Relaxed structures: AcZnAsO

Films of AcZnAsO were cut with (100) or (101) faces. Each has the bulk's composition, and bare surfaces. Indices refer to the conventional cell of the ordered crystal (P4/nmm). The in-plane lattice was held at the bulk's, and all atoms relaxed.

AcZnAsO (P4/nmm), relaxed in PBEsol (VASP):
{"group": "P4/nmm", "origin": 2, "cell": {"a": 4.145, "c": 9.164}, "sites": [["Ac", "2c", 0.25, 0.25, 0.641], ["As", "2c", 0.25, 0.25, 0.1652], ["O", "2b", 0.25, 0.75, 0.5], ["Zn", "2a", 0.25, 0.75, 0]]}

AcZnAsO (P4/nmm), relaxed in r2SCAN (VASP):
{"group": "P4/nmm", "origin": 2, "cell": {"a": 4.181, "c": 9.334}, "sites": [["Ac", "2c", 0.25, 0.25, 0.6392], ["As", "2c", 0.25, 0.25, 0.1611], ["O", "2b", 0.25, 0.75, 0.5], ["Zn", "2a", 0.25, 0.75, 0]]}

The (100) surface of AcZnAsO (P4/nmm), 8.3 Å film, relaxed in HSE06 (VASP):
16
Lattice="4.1822 0 0 0 9.3442 0 0 0 19.2181" pbc="T T F"
As 0 1.402 6.434
O 2.091 5.05 6.516
Ac 0 6.113 6.675
Zn 2.091 0.227 6.756
Ac 2.091 3.458 8.391
Zn 0 0.047 8.594
O 0 4.742 8.555
As 2.091 7.777 8.592
As 0 1.567 10.627
Zn 2.091 9.297 10.624
O 2.091 4.602 10.663
Ac 0 5.886 10.827
Ac 2.091 3.231 12.543
Zn 0 9.117 12.462
O 0 4.295 12.702
As 2.091 7.942 12.784

The (100) surface of AcZnAsO (P4/nmm), 8.3 Å film, relaxed in PBEsol (VASP):
16
Lattice="4.1449 0 0 0 9.1644 0 0 0 19.2181" pbc="T T F"
As 0 1.315 6.432
O 2.072 4.953 6.52
Ac 0 6.041 6.681
Zn 2.072 0.149 6.824
Ac 2.072 3.369 8.397
Zn 0 0.02 8.617
O 0 4.663 8.557
As 2.072 7.563 8.661
As 0 1.601 10.557
Zn 2.072 9.144 10.602
O 2.072 4.502 10.661
Ac 0 5.795 10.821
Zn 0 9.015 12.394
Ac 2.072 3.123 12.537
O 0 4.212 12.698
As 2.072 7.849 12.786

The (100) surface of AcZnAsO (P4/nmm), 8.3 Å film, relaxed in r2SCAN (VASP):
16
Lattice="4.1814 0 0 0 9.3327 0 0 0 19.2181" pbc="T T F"
As 0 1.352 6.42
O 2.091 5.048 6.506
Ac 0 6.134 6.665
Zn 2.091 0.2 6.796
Ac 2.091 3.446 8.383
Zn 0 0.047 8.595
O 0 4.744 8.55
As 2.091 7.762 8.624
As 0 1.571 10.594
Zn 2.091 9.286 10.623
O 2.091 4.589 10.668
Ac 0 5.887 10.835
Zn 0 9.133 12.422
Ac 2.091 3.199 12.553
O 0 4.285 12.712
As 2.091 7.981 12.798

The (101) surface of AcZnAsO (P4/nmm), 7.6 Å film, relaxed in HSE06 (VASP):
16
Lattice="10.2373 0 0 0 4.1822 0 0 0 19.9132" pbc="T T F"
As 7.952 0 6.533
O 4.182 0 7.171
Zn 8.967 2.091 7.224
Ac 5.336 2.091 7.581
Ac 2.203 0 8.503
Zn 8.436 0 9.024
O 3.318 2.091 9
As 9.954 2.091 9.601
As 6.172 0 10.312
O 2.57 0 10.913
Zn 7.69 2.091 10.89
Ac 3.686 2.091 11.41
Ac 0.553 0 12.332
Zn 7.159 0 12.689
O 1.707 2.091 12.742
As 8.173 2.091 13.38

The (101) surface of AcZnAsO (P4/nmm), 7.6 Å film, relaxed in PBEsol (VASP):
16
Lattice="10.0582 0 0 0 4.1449 0 0 0 19.9132" pbc="T T F"
As 7.908 0 6.561
O 4.139 0 7.178
Zn 8.888 2.072 7.32
Ac 5.296 2.072 7.61
Ac 2.154 0 8.495
O 3.273 2.072 9.009
Zn 8.302 0 9.054
As 9.815 2.072 9.679
As 6.029 0 10.235
O 2.513 0 10.904
Zn 7.542 2.072 10.859
Ac 3.631 2.072 11.419
Ac 0.489 0 12.303
Zn 6.956 0 12.593
O 1.646 2.072 12.735
As 7.936 2.072 13.352

The (101) surface of AcZnAsO (P4/nmm), 7.6 Å film, relaxed in r2SCAN (VASP):
16
Lattice="10.2266 0 0 0 4.1814 0 0 0 19.9132" pbc="T T F"
As 8.008 0 6.547
O 4.184 0 7.157
Zn 8.985 2.091 7.273
Ac 5.348 2.091 7.574
Ac 2.188 0 8.491
Zn 8.43 0 9.038
O 3.319 2.091 8.998
As 9.94 2.091 9.637
As 6.169 0 10.276
O 2.563 0 10.915
Zn 7.679 2.091 10.875
Ac 3.694 2.091 11.422
Ac 0.534 0 12.339
Zn 7.124 0 12.64
O 1.698 2.091 12.756
As 8.101 2.091 13.366
